Relaxed structures: Pt6TiSi2

In Pt6TiSi2 at 9 GPa, every Pt atom was replaced by Co, Ni or Ir. Each began in the structure of Pt6TiSi2, and the atoms and the lattice relaxed at 9 GPa within its symmetry.

Co6TiSi2 (P-6), at 9 GPa, relaxed in PBEsol (VASP):
{"group": "P-6", "cell": {"a": 6.53, "c": 2.519}, "sites": [["Co", "3j", 0.2944, 0.0068, 0], ["Co", "3k", 0.0169, 0.6385, 0.5], ["Si", "1b", 0, 0, 0.5], ["Si", "1c", "1/3", "2/3", 0], ["Ti", "1e", "2/3", "1/3", 0]]}

Ni6TiSi2 (P-6), at 9 GPa, relaxed in PBEsol (VASP):
{"group": "P-6", "cell": {"a": 6.534, "c": 2.589}, "sites": [["Ni", "3j", 0.2926, 0.0027, 0], ["Ni", "3k", 0.0189, 0.6433, 0.5], ["Si", "1b", 0, 0, 0.5], ["Si", "1c", "1/3", "2/3", 0], ["Ti", "1e", "2/3", "1/3", 0]]}

Ir6TiSi2 (P-6), at 9 GPa, relaxed in PBEsol (VASP):
{"group": "P-6", "cell": {"a": 6.281, "c": 3.624}, "sites": [["Ir", "3j", 0.0003, 0.2577, 0], ["Ir", "3k", 0.0296, 0.6174, 0.5], ["Si", "1b", 0, 0, 0.5], ["Si", "1c", "1/3", "2/3", 0], ["Ti", "1e", "2/3", "1/3", 0]]}
